Relaxed structures: SiO2

In SiO2, one O atom in 18 was replaced by N or F. All runs used one cell of 27 atoms, in which the atoms and the lattice relaxed.

N substituting for O in SiO2 (P3121), 1 in 18, spin-polarized, relaxed in PBE (VASP):
27
Lattice="2.5161 4.3364 -5.5177 2.5665 -4.3863 -5.5342 -5.0371 0.0187 -5.5052" pbc="T T T"
Si -1.128 -2.108 -12.893
N -1.653 -0.628 -12.227
O 1.488 1.058 -11.789
Si 2.444 -0.033 -11.057
O 1.486 -1.144 -10.352
O -1.036 3.208 -10.337
O -1.662 0.664 -9.893
O 3.364 0.681 -9.921
Si 1.35 -2.3 -9.213
Si -1.167 2.052 -9.198
O 2.786 -2.56 -8.49
O -2.258 -2.523 -8.496
O 0.267 1.792 -8.48
O 0.267 -1.821 -8.096
O -2.256 2.512 -8.085
O 2.775 2.49 -8.02
Si -1.167 -2.088 -7.373
Si 1.322 2.259 -7.33
O -1.627 -0.717 -6.628
O 0.84 3.65 -6.635
O -3.543 1.089 -6.251
O 1.396 1.106 -6.177
Si -2.597 -0.016 -5.523
Si 2.375 -0.011 -5.5
O 1.404 -1.09 -4.76
O -1.683 0.696 -4.378
Si 1.318 -2.289 -3.658

F substituting for O in SiO2 (P3121), 1 in 18, relaxed in PBE (VASP):
27
Lattice="2.484 4.5016 -5.4112 2.7761 -4.6921 -5.4297 -5.1047 0.158 -5.3489" pbc="T T T"
Si -0.945 -2.591 -12.672
O 1.558 0.839 -11.739
F -1.086 -1.665 -11.356
Si 2.642 -0.009 -10.864
O -0.951 3.589 -10.019
O 1.857 -1.077 -9.927
O -1.598 0.975 -9.9
O 3.513 1.009 -9.949
Si -1.269 2.326 -9.053
Si 1.49 -2.384 -9.041
O -2.57 2.768 -8.166
O 2.749 -2.814 -8.094
O -2.405 -2.428 -8.121
O 0.233 -2.015 -8.084
O -0.001 1.992 -8.099
O 2.6 2.46 -7.889
Si -1.092 -2.285 -7.185
Si 1.191 2.439 -7.088
O -3.257 0.646 -6.7
O 0.877 3.909 -6.458
O -1.268 -1.023 -6.163
O 1.245 1.367 -5.852
Si -2.391 -0.05 -5.502
Si 2.274 0.14 -5.418
O -1.656 1.06 -4.582
O 1.446 -0.859 -4.408
Si 1.321 -2.239 -3.551
